Relaxed structures: Mg3CuO4

One point defect at a time was put into Mg3CuO4: O vacancy (next to 6 Mg); Cu vacancy. The perfect cell has 32 atoms. Its lattice was held, and the atoms relaxed.

Mg3CuO4 (Pm-3m), relaxed in LDA (CP2K):
{"group": "Pm-3m", "cell": {"a": 4.18}, "sites": [["Cu", "1b", 0.5, 0.5, 0.5], ["Mg", "3d", 0, 0, 0.5], ["O", "1a", 0, 0, 0], ["O", "3c", 0, 0.5, 0.5]]}

A neutral O vacancy (next to 6 Mg) in Mg3CuO4 (Pm-3m), 32-atom cell, relaxed in r2SCAN (VASP):
{"group": "Im-3m", "cell": {"a": 8.385}, "sites": [["Cu", "8c", 0.25, 0.25, 0.25], ["Mg", "12d", 0, 0.25, 0.5], ["Mg", "12e", 0, 0, 0.2578], ["O", "6b", 0, 0, 0.5], ["O", "24h", 0, 0.2487, 0.2487]]}

A neutral O vacancy (next to 6 Mg) in Mg3CuO4 (Pm-3m), 32-atom cell, relaxed in PBEsol (GPAW):
{"group": "Im-3m", "cell": {"a": 8.415}, "sites": [["Cu", "8c", 0.25, 0.25, 0.25], ["Mg", "12d", 0, 0.25, 0.5], ["Mg", "12e", 0, 0, 0.2579], ["O", "6b", 0, 0, 0.5], ["O", "24h", 0, 0.2484, 0.2484]]}

A neutral O vacancy (next to 6 Mg) in Mg3CuO4 (Pm-3m), 32-atom cell, relaxed in LDA (CP2K):
{"group": "Im-3m", "cell": {"a": 8.36}, "sites": [["Cu", "8c", 0.25, 0.25, 0.25], ["Mg", "12d", 0, 0.25, 0.5], ["Mg", "12e", 0, 0, 0.2558], ["O", "6b", 0, 0, 0.5], ["O", "24h", 0, 0.2489, 0.2489]]}

A neutral Cu vacancy in Mg3CuO4 (Pm-3m), 32-atom cell, relaxed in r2SCAN (VASP):
{"group": "Im-3m", "cell": {"a": 8.385}, "sites": [["Cu", "6b", 0, 0, 0.5], ["Mg", "24h", 0, 0.2476, 0.2476], ["O", "8c", 0.25, 0.25, 0.25], ["O", "12d", 0, 0.25, 0.5], ["O", "12e", 0, 0, 0.2711]]}

A neutral Cu vacancy in Mg3CuO4 (Pm-3m), 32-atom cell, relaxed in PBEsol (GPAW):
{"group": "Im-3m", "cell": {"a": 8.415}, "sites": [["Cu", "6b", 0, 0, 0.5], ["Mg", "24h", 0, 0.2477, 0.2477], ["O", "8c", 0.25, 0.25, 0.25], ["O", "12d", 0, 0.25, 0.5], ["O", "12e", 0, 0, 0.2709]]}

A neutral Cu vacancy in Mg3CuO4 (Pm-3m), 32-atom cell, relaxed in LDA (CP2K):
{"group": "Im-3m", "cell": {"a": 8.36}, "sites": [["Cu", "6b", 0, 0, 0.5], ["Mg", "24h", 0, 0.2478, 0.2478], ["O", "8c", 0.25, 0.25, 0.25], ["O", "12d", 0, 0.25, 0.5], ["O", "12e", 0, 0, 0.2723]]}
